Monoclinic Ba4Fe6ReO16 from first principles

The starting structure is that of Sr4Al6WO16 (I-43m), with Al replaced by Fe, W replaced by Re, and Sr replaced by Ba.

Method
VASP relaxed the atoms and the lattice in PBE+U, with PBE PAW potentials (O, Fe_pv, Ba_sv_GW, Re), a 520 eV cutoff, Gaussian smearing of 0.05 eV, U = 5.3 eV on Fe d and 3×3×3 k-points along the computed cell's own vectors. r2SCAN was run once at that geometry, with no U, from the same starting spins. The spins are collinear and spin–orbit coupling is left out, so no moment has an orbital part. An atom's moment is the part within a sphere round it, so the atoms' moments needn't add up to the cell's. In a test, such moments on V to Ni lay typically 0.2 to 0.4 μB from measured ordered moments. In a test, a search of spin orders like the one below ended with antiparallel spins for three in four known antiferromagnets, and with parallel ones for seven in eight ferromagnets.

Computing times, on virtual CPUs of a shared server
Method | k-points | Work | Runs | Total CPU time
PBE+U (VASP) | 3×3×3 | 1 cell of 27 atoms, relaxed | 16 | 9 h
r2SCAN (VASP) | 3×3×3 | 1 cell of 27 atoms, fixed geometry | 1 | 84 min
A total includes any relaxation, mostly from another method's geometry, and further runs for band edges, spin states, other properties or references, whose cells and meshes can differ.

The PBE+U formation energy is against the pure elements, each relaxed by the same method but with no U on Fe. It includes the fitted corrections of Wang et al. (2021) that the Materials Project uses: −0.687 eV for each O and −2.256 eV for each Fe. In a test on known compounds, such values lay typically 0.05 eV per atom from measured enthalpies, and over 0.18 in one case of ten. It doesn't show whether the crystal is stable against other compounds.

Results
Net spin moment of the 27-atom cell: PBE+U gives 1.00 μB, r2SCAN gives 1.00 μB
Formation energy: PBE+U gives −2.254 eV/atom
Volume: PBE+U gives 19.69 Å³ per atom

In PBE+U the state given has antiparallel spins that don't cancel, and a gap at the computed k-points. Its spins started with sizes of 5 μB on Fe and 1 μB on Re. The crystal was first relaxed from a start with parallel spins, and two other patterns of signs were then tried at that geometry. The lower lay 153 meV per atom of Fe or Re below the first state, so it was relaxed in its turn and is the one given. The first had parallel spins, with a net moment of 30.48 μB for this cell. An order that wasn't tried may lie lower. The relaxation kept the symmetry of the atoms and their starting spins. Any distortions of under 0.02 Å were then averaged out. The crystal started in the space group I-43m and ended in C2. That change may belong to this one state at 0 K, and need not be seen in a sample.

Structure
The crystal is monoclinic (C2). Its 27-atom cell in JSON:
{"lattice_angstrom": [[-5.0364, 5.1337, 5.1447], [5.0364, -5.1337, 5.1447], [5.0325, 5.1299, -5.1447]], "species": ["O", "O", "O", "O", "O", "O", "O", "O", "O", "O", "O", "O", "O", "O", "O", "O", "Fe", "Fe", "Fe", "Fe", "Fe", "Fe", "Ba", "Ba", "Ba", "Ba", "Re"], "fractional": [[0.0013, 0.6572, 0.3398], [0.6755, 0.3406, 0.3389], [0.0017, 0.3366, 0.6611], [0.6668, 0.6677, 0.3253], [0.6642, 0.3239, 0.6634], [0.3343, 0.0025, 0.6645], [0.3424, 0.3416, 0.6747], [0.6604, 0.0008, 0.3366], [0.6622, 0.3389, 0.9992], [0.338, 0.6698, 0.3355], [0.3398, 0.6631, 0.0008], [0.7761, 0.8053, 0.8074], [0.2146, 0.0221, 0.0244], [0.9977, 0.1902, 0.9756], [0.9979, 0.9686, 0.1926], [0.3174, 0.6615, 0.6602], [0.2513, 0.5018, 0.749], [0.7525, 0.2525, 0.5], [0.5019, 0.2522, 0.7499], [0.7528, 0.5022, 0.251], [0.2502, 0.7502, 0.5], [0.5024, 0.7521, 0.2501], [0.4927, 0.002, 0.9991], [0.0027, 0.0031, 0.4991], [0.504, 0.5037, 0.5009], [0.0028, 0.4936, 0.0009], [0.9964, 0.9964, 0.0]]}

Spin moments in μB, in the same order of atoms:
PBE+U: −0.01 0.24 0.24 0.00 0.01 −0.23 0.00 0.01 0.00 −0.23 0.00 0.06 0.06 0.06 0.06 −0.01 4.15 4.19 −4.15 4.15 −4.18 −4.15 0.00 0.00 0.00 0.00 0.58
r2SCAN: −0.01 0.31 0.31 0.00 0.01 −0.31 0.00 0.01 0.00 −0.31 0.00 0.06 0.06 0.06 0.06 −0.01 3.88 3.94 −3.89 3.88 −3.93 −3.89 0.00 0.00 0.00 0.00 0.62